Relaxed structures: GeSe

The amount of Al in a sheet of GeSe was varied, by putting it in place of one Ge atom in cells of 54, 32 and 18 atoms. In each cell the atoms and the in-plane lattice relaxed.

A sheet of GeSe, relaxed in r2SCAN (our DFT code):
2
Lattice="3.6326 0 0 -1.8163 3.1459 0 0 0 14.358" pbc="T T F"
Se 1.816 1.049 6.467
Ge 0 0 7.891

A sheet of GeSe, relaxed in PBEsol (our DFT code):
2
Lattice="3.5875 0 0 -1.7938 3.1069 0 0 0 14.358" pbc="T T F"
Se 1.794 1.036 6.455
Ge 0 0 7.903

A sheet of GeSe, relaxed in LDA (VASP):
2
Lattice="3.5586 0 0 -1.7793 3.0818 0 0 0 14.358" pbc="T T F"
Se 1.779 1.027 6.452
Ge 0 0 7.906

Al substituting for Ge in a sheet of GeSe, 3.7% Al, spin-polarized, relaxed in r2SCAN (our DFT code):
54
Lattice="-16.3755 9.4544 0 0 -18.9088 0 0 0 14.358" pbc="T T F"
Se -14.458 -8.347 6.226
Se 0 -2.214 6.226
Se -1.917 1.107 6.226
Se 0 -14.686 6.403
Se -3.657 -2.111 6.403
Se -12.719 7.343 6.403
Se -3.66 -14.678 6.477
Se -9.091 -11.554 6.524
Se -1.824 -11.55 6.524
Se -10.881 -8.401 6.477
Se 0 -8.414 6.531
Se -5.461 -5.259 6.524
Se -1.834 -5.285 6.477
Se -12.716 -5.223 6.477
Se -9.088 -5.247 6.531
Se -14.551 -2.096 6.524
Se -7.285 -2.099 6.524
Se -5.494 1.054 6.477
Se -14.541 4.169 6.477
Se -10.915 4.195 6.524
Se -7.287 4.207 6.531
Se -5.465 -11.548 6.551
Se -7.269 -8.402 6.551
Se -3.642 -8.413 6.551
Se -10.911 -2.094 6.551
Se -12.733 1.041 6.551
Se -9.107 1.052 6.551
Al 0 0 7.239
Ge -1.804 -15.804 7.794
Ge -12.785 -9.445 7.794
Ge -14.572 -6.35 7.794
Ge -1.787 -3.115 7.794
Ge -3.591 0.01 7.794
Ge -14.588 6.34 7.794
Ge -3.636 -12.616 7.946
Ge 0 -12.641 7.906
Ge -9.108 -9.452 7.946
Ge -10.928 -6.31 7.916
Ge -3.632 -6.295 7.946
Ge 0 -6.29 7.916
Ge -12.739 -3.161 7.946
Ge -5.428 -3.134 7.906
Ge -7.268 0.002 7.946
Ge -5.447 3.145 7.916
Ge -12.744 3.159 7.946
Ge -10.947 6.32 7.906
Ge -7.287 -12.608 7.962
Ge -5.458 -9.454 7.98
Ge -1.814 -9.461 7.962
Ge -7.275 -6.294 7.962
Ge -9.089 -3.153 7.962
Ge -14.562 -0.007 7.962
Ge -10.917 0 7.98
Ge -9.1 3.16 7.962

Al substituting for Ge in a sheet of GeSe, 3.7% Al, spin-polarized, relaxed in PBEsol (our DFT code):
54
Lattice="-16.1534 9.3261 0 0 -18.6523 0 0 0 14.358" pbc="T T F"
Se -14.225 -8.213 5.905
Se 0 -2.227 5.905
Se -1.929 1.114 5.905
Se 0 -14.46 6.258
Se -3.631 -2.096 6.258
Se -12.522 7.23 6.258
Se -3.627 -14.465 6.45
Se -10.714 -8.279 6.45
Se -1.813 -5.235 6.45
Se -12.526 -5.139 6.45
Se -5.44 1.047 6.45
Se -14.341 4.092 6.45
Se -8.959 -11.395 6.584
Se -1.806 -11.387 6.584
Se 0 -8.311 6.619
Se -8.956 -5.171 6.619
Se -5.389 -5.197 6.584
Se -14.347 -2.061 6.584
Se -7.195 -2.068 6.584
Se -10.765 4.13 6.584
Se -7.197 4.155 6.619
Se -5.394 -11.387 6.669
Se -7.165 -8.288 6.669
Se -3.595 -8.303 6.669
Se -10.76 -2.061 6.669
Se -12.558 1.023 6.669
Se -8.988 1.038 6.669
Al 0 0 6.872
Ge -1.738 -15.684 7.627
Ge -12.714 -9.305 7.627
Ge -14.415 -6.358 7.627
Ge -1.701 -2.989 7.627
Ge -3.44 0.021 7.627
Ge -14.452 6.337 7.627
Ge 0 -12.547 7.915
Ge -10.82 -6.247 7.949
Ge 0 -6.159 7.949
Ge -5.288 -3.053 7.915
Ge -5.334 3.079 7.949
Ge -10.866 6.273 7.915
Ge -3.565 -12.491 8.022
Ge -9.035 -9.319 8.022
Ge -3.553 -6.168 8.022
Ge -12.588 -3.165 8.022
Ge -7.118 0.007 8.022
Ge -12.601 3.158 8.022
Ge -7.207 -12.438 8.081
Ge -5.384 -9.326 8.131
Ge -1.778 -9.349 8.081
Ge -7.168 -6.192 8.081
Ge -8.946 -3.112 8.081
Ge -14.375 -0.023 8.081
Ge -10.769 0 8.131
Ge -8.985 3.134 8.081

Al substituting for Ge in a sheet of GeSe, 6.25% Al, spin-polarized, relaxed in r2SCAN (our DFT code):
32
Lattice="14.5637 0 0 -7.2819 12.6125 0 0 0 14.358" pbc="T T F"
Se 1.915 1.105 6.314
Se 12.649 1.105 6.314
Se 7.282 10.402 6.314
Se 5.484 1.052 6.523
Se 9.08 1.052 6.523
Se 0 4.219 6.472
Se 3.653 4.223 6.523
Se 7.282 4.204 6.546
Se 10.911 4.223 6.523
Se 5.451 7.337 6.523
Se 9.113 7.337 6.523
Se -1.821 7.357 6.528
Se 1.821 7.357 6.528
Se -3.628 10.503 6.472
Se 0 10.511 6.528
Se 3.628 10.503 6.472
Al 0 0 7.332
Ge 3.6 0.01 7.869
Ge 10.963 0.01 7.869
Ge 1.808 3.113 7.869
Ge 12.755 3.113 7.869
Ge 0 6.294 7.937
Ge -1.831 9.466 7.937
Ge 1.831 9.466 7.937
Ge 5.49 9.49 7.869
Ge 9.074 9.49 7.869
Ge 5.455 3.15 7.955
Ge 9.109 3.15 7.955
Ge -3.638 6.308 7.96
Ge 3.638 6.308 7.96
Ge 7.282 6.313 7.955
Ge 0 12.609 7.96

Al substituting for Ge in a sheet of GeSe, 6.25% Al, spin-polarized, relaxed in PBEsol (our DFT code):
32
Lattice="14.371 0 0 -7.1855 12.4457 0 0 0 14.358" pbc="T T F"
Se 1.916 1.106 6.186
Se 12.455 1.106 6.186
Se 7.186 10.234 6.186
Se 0 4.174 6.448
Se -3.571 10.359 6.448
Se 3.571 10.359 6.448
Se 5.419 1.041 6.553
Se 8.952 1.041 6.553
Se 7.186 4.149 6.592
Se 3.611 4.173 6.553
Se 10.76 4.173 6.553
Se 5.377 7.232 6.553
Se 8.994 7.232 6.553
Se -1.798 7.259 6.551
Se 1.798 7.259 6.551
Se 0 10.373 6.551
Al 0 0 7.186
Ge 3.495 0.018 7.845
Ge 10.876 0.018 7.845
Ge 1.763 3.018 7.845
Ge 12.608 3.018 7.845
Ge 5.454 9.41 7.845
Ge 8.917 9.41 7.845
Ge 5.377 3.105 8.016
Ge 8.994 3.105 8.016
Ge -3.584 6.228 8.016
Ge 0 6.194 7.971
Ge 3.584 6.228 8.016
Ge 7.186 6.237 8.016
Ge -1.821 9.348 7.971
Ge 1.821 9.348 7.971
Ge 0 12.435 8.016

Al substituting for Ge in a sheet of GeSe, 11.1% Al, spin-polarized, relaxed in r2SCAN (our DFT code):
18
Lattice="11.0577 0 0 -5.5288 9.5762 0 0 0 14.358" pbc="T T F"
Se 0 4.253 6.474
Se -1.845 7.45 6.474
Se 1.845 7.45 6.474
Se 5.529 1.047 6.564
Se 1.991 1.15 6.551
Se 9.066 1.15 6.551
Se 3.671 4.265 6.564
Se 7.386 4.265 6.564
Se 5.529 7.277 6.551
Al 0 0 6.667
Ge 0 6.384 7.905
Ge 5.529 3.192 7.964
Ge -1.801 3.34 7.987
Ge 1.801 3.34 7.987
Ge -3.537 6.346 7.987
Ge 3.537 6.346 7.987
Ge -1.736 9.466 7.987
Ge 1.736 9.466 7.987

Al substituting for Ge in a sheet of GeSe, 11.1% Al, spin-polarized, relaxed in PBEsol (our DFT code):
18
Lattice="10.948 0 0 -5.474 9.4813 0 0 0 14.358" pbc="T T F"
Se 0 4.192 6.408
Se -1.844 7.385 6.408
Se 1.844 7.385 6.408
Se 5.474 1.039 6.527
Se 3.637 4.221 6.527
Se 7.311 4.221 6.527
Se 1.994 1.151 6.632
Se 8.954 1.151 6.632
Se 5.474 7.179 6.632
Al 0 0 6.778
Ge 0 6.321 7.831
Ge 5.474 3.16 7.945
Ge -1.774 3.374 7.995
Ge 1.774 3.374 7.995
Ge -3.439 6.258 7.995
Ge 3.439 6.258 7.995
Ge -1.665 9.331 7.995
Ge 1.665 9.331 7.995

Al substituting for Ge in a sheet of GeSe, 11.1% Al, spin-polarized, relaxed in LDA (VASP):
18
Lattice="10.8553 0 0 -5.4276 9.4009 0 0 0 14.358" pbc="T T F"
Se 0 4.156 6.413
Se -1.828 7.323 6.413
Se 1.828 7.323 6.413
Se 5.428 1.03 6.536
Se 3.606 4.186 6.536
Se 7.25 4.186 6.536
Se 1.985 1.146 6.61
Se 8.87 1.146 6.61
Se 5.428 7.108 6.61
Al 0 0 6.738
Ge 0 6.267 7.844
Ge 5.428 3.134 7.958
Ge -1.757 3.332 8.001
Ge 1.757 3.332 8.001
Ge -3.421 6.213 8.001
Ge 3.421 6.213 8.001
Ge -1.663 9.257 8.001
Ge 1.663 9.257 8.001
